Computed properties of SnZrS3 (R3m)

This crystal was built from PbZrS3 (R3m; itself made from BaHfS3 by substitution) by replacing Pb by Sn.

The geometry is from PBEsol (VASP, 500 eV cutoff) under symmetry constraints. Single-point runs followed with G0W0@PBE (VASP). Values from the machine-learned potential PET-OMat-S follow a separate relaxation.

Computing times, on virtual CPUs of a shared Intel Xeon (Granite Rapids) server
Method | k-points | One run
PBEsol (VASP) | 5×5×5 | not given
r2SCAN+SOC (our DFT code) | 5×5×5 | 82 s on 1 CPU
HSE06@PBE (GPAW) | 3×3×3 | not given
G0W0@PBE (VASP) | 2×2×2 | not given
PET-OMat-S | n/a | under 1 s on 1 CPU
One run is the wall time to compute the 5-atom cell from scratch, at fixed geometry with those k-points, plus any analysis of its bands, orbitals and charges, which differs between methods.

A machine-learned potential finds that this structure, once disturbed, distorts and gains at least 53 meV per atom. The G0W0@PBE gap is rough, as its k-mesh is coarse. The formation energy's elemental references include the S8 molecule. In PBEsol, the conduction edge lies off the points of symmetry and was only roughly located, which at times puts the electron mass 10% or more off.

Band gap (eV): PBEsol gives 0.63, G0W0@PBE gives 1.24
Formation energy (eV/atom): PBEsol gives −1.005, PET-OMat-S gives −0.997
Volume per atom (Å³): PBEsol gives 25.51, PET-OMat-S gives 26.57
Bulk modulus (GPa): PET-OMat-S gives 52
Harmonic-mean electron mass (m_e): PBEsol gives 1.084
Harmonic-mean hole mass (m_e): PBEsol gives 0.76

In PBEsol the gap is indirect; the valence edge is mainly S p; the conduction edge is mainly Zr d. The hybrid HSE06@PBE in the program GPAW disagrees on the band gap, giving 1.66 eV.

A sample of this composition has been made, with a cell that fits Pnma (quoted by Paar et al., 2000).

At 0 K, PET-OMat-S finds it unstable, with imaginary vibration in a supercell of 40 atoms (down to 72i cm⁻¹).

The crystal is trigonal (R3m). Its primitive cell in extended XYZ format, in Å:
5
Lattice="3.5102 2.0266 2.9883 -3.5102 2.0266 2.9883 0 -4.0533 2.9883" pbc="T T T"
S 0 2.109 3.372
S 1.827 -1.055 3.372
S -1.827 -1.055 3.372
Zr 0 0 4.649
Sn 0 0 8.155

Zr has 6 S at 2.47 to 2.59 Å; Sn has 3 S at 2.65 Å.